Relaxed structures: TaPtSe4

Hydrostatic pressure was applied to TaPtSe4. The atoms and the lattice relaxed at each pressure.

TaPtSe4 (P2/m), at 0.5 GPa, relaxed in r2SCAN+D3(BJ) (VASP):
{"group": "P2/m", "cell": {"a": 5.889, "b": 3.636, "c": 6.265, "beta": 90.29}, "sites": [["Pt", "1a", 0, 0, 0], ["Se", "2m", 0.2574, 0, 0.6733], ["Se", "2n", 0.2448, 0.5, 0.1642], ["Ta", "1f", 0, 0.5, 0.5]]}

TaPtSe4 (P2/m), at 0.5 GPa, relaxed in rev-vdW-DF2 (VASP):
{"group": "P2/m", "cell": {"a": 5.839, "b": 3.642, "c": 6.274, "beta": 90.46}, "sites": [["Pt", "1a", 0, 0, 0], ["Se", "2m", 0.2642, 0, 0.6724], ["Se", "2n", 0.2509, 0.5, 0.1652], ["Ta", "1f", 0, 0.5, 0.5]]}

TaPtSe4 (P2/m), at 1 GPa, relaxed in r2SCAN+D3(BJ) (VASP):
{"group": "P2/m", "cell": {"a": 5.833, "b": 3.63, "c": 6.254, "beta": 90.34}, "sites": [["Pt", "1a", 0, 0, 0], ["Se", "2m", 0.2601, 0, 0.6733], ["Se", "2n", 0.2472, 0.5, 0.1643], ["Ta", "1f", 0, 0.5, 0.5]]}

TaPtSe4 (P2/m), at 1 GPa, relaxed in rev-vdW-DF2 (VASP):
{"group": "P2/m", "cell": {"a": 5.785, "b": 3.636, "c": 6.262, "beta": 90.51}, "sites": [["Pt", "1a", 0, 0, 0], ["Se", "2m", 0.2671, 0, 0.6722], ["Se", "2n", 0.2534, 0.5, 0.1653], ["Ta", "1f", 0, 0.5, 0.5]]}

TaPtSe4 (P2/m), at 2 GPa, relaxed in r2SCAN+D3(BJ) (VASP):
{"group": "P2/m", "cell": {"a": 5.742, "b": 3.618, "c": 6.234, "beta": 90.41}, "sites": [["Pt", "1a", 0, 0, 0], ["Se", "2m", 0.2648, 0, 0.6732], ["Se", "2n", 0.2512, 0.5, 0.1646], ["Ta", "1f", 0, 0.5, 0.5]]}

TaPtSe4 (P2/m), at 2 GPa, relaxed in rev-vdW-DF2 (VASP):
{"group": "P2/m", "cell": {"a": 5.699, "b": 3.624, "c": 6.239, "beta": 90.58}, "sites": [["Pt", "1a", 0, 0, 0], ["Se", "2m", 0.2719, 0, 0.6718], ["Se", "2n", 0.2574, 0.5, 0.1654], ["Ta", "1f", 0, 0.5, 0.5]]}
